Orthorhombic CaPdS2O from first principles

CaPdS2O was derived from SrNiO3 (P63/mmc) by replacing 66.7% of the O by S in an ordered pattern, then replacing Ni by Pd, then replacing Sr by Ca.

Method
Structure relaxed by r2SCAN in our DFT code. Also run on that structure: the hybrid HSE06 (our DFT code). Relaxed separately: PBEsol (our DFT code) and the machine-learned potential MACE-MPA-0.

Computing times, on virtual CPUs of a shared AMD EPYC server
Method | k-points | One run
r2SCAN (our DFT code) | 6×6×5 | 55 s on 1 CPU
r2SCAN (VASP) | 6×6×5 | not given
PBEsol (our DFT code) | 6×6×5 | 30 s on 1 CPU
r2SCAN+D3(BJ)-ATM (our DFT code) | 6×6×5 | 28 s on 1 CPU
HSE06 (our DFT code) | 6×6×5 | 92 s on 4 CPUs
MACE-MPA-0 | n/a | under 1 s on 1 CPU
PBEsol+DMFT (w2dynamics) | 8×6×8 | not given
One run is the wall time to compute the 10-atom cell from scratch, at fixed geometry with those k-points, plus any analysis of its bands, orbitals and charges, which differs between methods. DMFT's k-points and times are for primitive cells, which can have fewer atoms, and one run covers its bands and all the iterations of its loop.

A machine-learned potential finds that this structure, once disturbed, distorts and gains at least 132 meV per atom. The formation energy's elemental references include the S8 molecule. HSE06 tends to make a metal's bands too wide and its moments too large, so a GGA is often nearer to measurement. The density of states is a broadened average over interpolated bands, and can be 20% or more from the value at the Fermi level itself.

Structure
The crystal is orthorhombic (Cmcm). Its primitive cell in extended XYZ format, in Å:
10
Lattice="6.4108 0.8561 0 -2.464 4.2678 0 0 0 5.9386" pbc="T T T"
S 3.249 3.164 4.454
S 0.698 1.96 1.485
S -0.418 3.892 1.485
S 4.365 1.232 4.454
O 1.172 0.677 4.454
O 2.774 4.447 1.485
Pd 0 0 2.969
Pd 0 0 0
Ca 0.308 3.023 4.454
Ca 3.639 2.101 1.485

Stability
At 0 K, PBEsol finds it unstable, with imaginary vibration at the zone centre (down to 104i cm⁻¹).

Properties
Method | Formation energy (eV/atom) | Volume per atom (Å³) | Density of states at E_F (states/eV per atom) | Highest phonon at Γ (cm⁻¹)
r2SCAN | −1.053 | 17.50 | 0.43 | n/a
HSE06 | n/a | n/a | 0.26 | n/a
PBEsol | −0.999 | 16.92 | 0.49 | 515
MACE-MPA-0 | −1.069 | 17.73 | n/a | 499

It has no band gap in r2SCAN, and the states at the Fermi level are mainly S p and Pd d. It has none in HSE06 either. Dynamical mean-field theory (PBEsol+DMFT in w2dynamics; U = 5.2 eV and J = 0.7 eV on Pd d; a static U of 8 eV on O p and 3 eV on S p) describes the paramagnet at 600 K. Such results depend on U and J, and some true Mott insulators stay metals. The paramagnet is a Fermi liquid. It has a mass enhancement of 1.2 and no large unscreened d moment.